Relaxed structures: Sr2SSe

In Sr2SSe, every Sr atom was replaced by Ca or Ba. Each began in the structure of Sr2SSe, and the atoms and the lattice relaxed within its symmetry.

Sr2SSe (R3m), relaxed in HSE06 (VASP):
{"group": "R3m", "cell": {"a": 4.272, "c": 22.31}, "sites": [["S", "3a", 0, 0, 0.5884], ["Se", "3a", 0, 0, 0.4193], ["Sr", "3a", 0, 0, 0.0001], ["Sr", "3a", 0, 0, 0.1744]]}

Sr2SSe (R3m), relaxed in BLYP (VASP):
{"group": "R3m", "cell": {"a": 4.359, "c": 22.695}, "sites": [["S", "3a", 0, 0, 0.5885], ["Se", "3a", 0, 0, 0.4192], ["Sr", "3a", 0, 0, 0], ["Sr", "3a", 0, 0, 0.1745]]}

Sr2SSe (R3m), relaxed in vdW-DF3-opt1 (Quantum ESPRESSO):
{"group": "R3m", "cell": {"a": 4.213, "c": 22.064}, "sites": [["S", "3a", 0, 0, 0.5885], ["Se", "3a", 0, 0, 0.4193], ["Sr", "3a", 0, 0, 0.0002], ["Sr", "3a", 0, 0, 0.1742]]}

Sr2SSe (R3m), relaxed in WC (SIESTA):
{"group": "R3m", "cell": {"a": 4.231, "c": 22.15}, "sites": [["S", "3a", 0, 0, 0.4116], ["Se", "3a", 0, 0, 0.5807], ["Sr", "3a", 0, 0, 0], ["Sr", "3a", 0, 0, 0.8255]]}

Ca2SSe (R3m), relaxed in HSE06 (VASP):
{"group": "R3m", "cell": {"a": 4.046, "c": 21.121}, "sites": [["Ca", "3a", 0, 0, 0], ["Ca", "3a", 0, 0, 0.8255], ["S", "3a", 0, 0, 0.4112], ["Se", "3a", 0, 0, 0.581]]}

Ca2SSe (R3m), relaxed in BLYP (VASP):
{"group": "R3m", "cell": {"a": 4.111, "c": 21.38}, "sites": [["Ca", "3a", 0, 0, 0.0002], ["Ca", "3a", 0, 0, 0.8254], ["S", "3a", 0, 0, 0.4111], ["Se", "3a", 0, 0, 0.5811]]}

Ca2SSe (R3m), relaxed in vdW-DF3-opt1 (Quantum ESPRESSO):
{"group": "R3m", "cell": {"a": 3.989, "c": 20.864}, "sites": [["Ca", "3a", 0, 0, 0.8256], ["Ca", "3a", 0, 0, 0], ["S", "3a", 0, 0, 0.4111], ["Se", "3a", 0, 0, 0.5811]]}

Ca2SSe (R3m), relaxed in WC (SIESTA):
{"group": "R3m", "cell": {"a": 4.007, "c": 20.957}, "sites": [["Ca", "3a", 0, 0, 0.1746], ["Ca", "3a", 0, 0, 0.9998], ["S", "3a", 0, 0, 0.5889], ["Se", "3a", 0, 0, 0.4189]]}

Ba2SSe (R3m), relaxed in HSE06 (VASP):
{"group": "R3m", "cell": {"a": 4.506, "c": 23.547}, "sites": [["Ba", "3a", 0, 0, 0.8259], ["Ba", "3a", 0, 0, 0.9997], ["S", "3a", 0, 0, 0.412], ["Se", "3a", 0, 0, 0.5803]]}

Ba2SSe (R3m), relaxed in BLYP (VASP):
{"group": "R3m", "cell": {"a": 4.612, "c": 24.036}, "sites": [["Ba", "3a", 0, 0, 0.0002], ["Ba", "3a", 0, 0, 0.1743], ["S", "3a", 0, 0, 0.5882], ["Se", "3a", 0, 0, 0.4196]]}

Ba2SSe (R3m), relaxed in vdW-DF3-opt1 (Quantum ESPRESSO):
{"group": "R3m", "cell": {"a": 4.451, "c": 23.339}, "sites": [["Ba", "3a", 0, 0, 0.8261], ["Ba", "3a", 0, 0, 0.9995], ["S", "3a", 0, 0, 0.412], ["Se", "3a", 0, 0, 0.5802]]}

Ba2SSe (R3m), relaxed in WC (SIESTA):
{"group": "R3m", "cell": {"a": 4.464, "c": 23.351}, "sites": [["Ba", "3a", 0, 0, 0.0002], ["Ba", "3a", 0, 0, 0.1742], ["S", "3a", 0, 0, 0.5879], ["Se", "3a", 0, 0, 0.4199]]}

Ca2SSe (R3m), held on the lattice of Sr2SSe, relaxed in HSE06 (VASP):
{"group": "R3m", "cell": {"a": 4.272, "c": 22.31}, "sites": [["Ca", "3a", 0, 0, 0.0002], ["Ca", "3a", 0, 0, 0.1743], ["S", "3a", 0, 0, 0.5887], ["Se", "3a", 0, 0, 0.4189]]}

Ca2SSe (R3m), held on the lattice of Sr2SSe, relaxed in PBEsol (Quantum ESPRESSO):
{"group": "R3m", "cell": {"a": 4.217, "c": 22.055}, "sites": [["Ca", "3a", 0, 0, 0.8255], ["Ca", "3a", 0, 0, 0], ["S", "3a", 0, 0, 0.4113], ["Se", "3a", 0, 0, 0.581]]}

Ca2SSe (R3m), held on the lattice of Sr2SSe, relaxed in r2SCAN (VASP):
{"group": "R3m", "cell": {"a": 4.274, "c": 22.347}, "sites": [["Ca", "3a", 0, 0, 0.0002], ["Ca", "3a", 0, 0, 0.1743], ["S", "3a", 0, 0, 0.5889], ["Se", "3a", 0, 0, 0.4188]]}

Ca2SSe (R3m), held on the lattice of Sr2SSe, relaxed in BLYP (VASP):
{"group": "R3m", "cell": {"a": 4.359, "c": 22.696}, "sites": [["Ca", "3a", 0, 0, 0.0002], ["Ca", "3a", 0, 0, 0.1744], ["S", "3a", 0, 0, 0.5888], ["Se", "3a", 0, 0, 0.4188]]}

Ca2SSe (R3m), held on the lattice of Sr2SSe, relaxed in vdW-DF3-opt1 (Quantum ESPRESSO):
{"group": "R3m", "cell": {"a": 4.214, "c": 22.065}, "sites": [["Ca", "3a", 0, 0, 0.8258], ["Ca", "3a", 0, 0, 0.9998], ["S", "3a", 0, 0, 0.4112], ["Se", "3a", 0, 0, 0.5811]]}

Ca2SSe (R3m), held on the lattice of Sr2SSe, relaxed in WC (SIESTA):
{"group": "R3m", "cell": {"a": 4.231, "c": 22.15}, "sites": [["Ca", "3a", 0, 0, 0.8255], ["Ca", "3a", 0, 0, 0.9999], ["S", "3a", 0, 0, 0.4113], ["Se", "3a", 0, 0, 0.5811]]}
